Relaxed structures: TiSnS3Se

In TiSnS3Se, one Ti atom in 4 was replaced by V or Ta. All runs used one cell of 24 atoms, in which the atoms and the lattice relaxed.

V substituting for Ti in TiSnS3Se (P3m1), 1 in 4, spin-polarized, relaxed in PBE+D3(BJ) (VASP):
{"group": "P3m1", "cell": {"a": 7.08, "c": 11.675}, "sites": [["S", "1a", 0, 0, 0.75], ["S", "1b", "1/3", "2/3", 0.2504], ["S", "1c", "2/3", "1/3", 0.4891], ["S", "3d", 0, 0.5, 0.75], ["S", "3d", 0.1666, 0.3332, 0.4891], ["S", "3d", 0.3291, 0.1645, 0.2482], ["Se", "1c", "2/3", "1/3", 0.0025], ["Se", "3d", 0.1647, 0.3295, 0.0036], ["Sn", "1b", "1/3", "2/3", 0.6196], ["Sn", "3d", 0.3333, 0.1667, 0.6196], ["Ti", "3d", 0.0002, 0.5001, 0.1394], ["V", "1a", 0, 0, 0.1389]]}

Ta substituting for Ti in TiSnS3Se (P3m1), 1 in 4, spin-polarized, relaxed in PBE+D3(BJ) (VASP):
{"group": "P3m1", "cell": {"a": 7.103, "c": 11.725}, "sites": [["S", "1a", 0, 0, 0.75], ["S", "1b", "1/3", "2/3", 0.249], ["S", "1c", "2/3", "1/3", 0.4909], ["S", "3d", 0.1667, 0.3333, 0.4909], ["S", "3d", 0.334, 0.167, 0.2517], ["S", "3d", 0.5001, 0.0001, 0.7498], ["Se", "1c", "2/3", "1/3", 0.0033], ["Se", "3d", 0.1674, 0.3348, 0.0004], ["Sn", "1b", "1/3", "2/3", 0.6203], ["Sn", "3d", 0.3332, 0.1666, 0.6203], ["Ta", "1a", 0, 0, 0.1388], ["Ti", "3d", 0.0018, 0.5009, 0.1361]]}
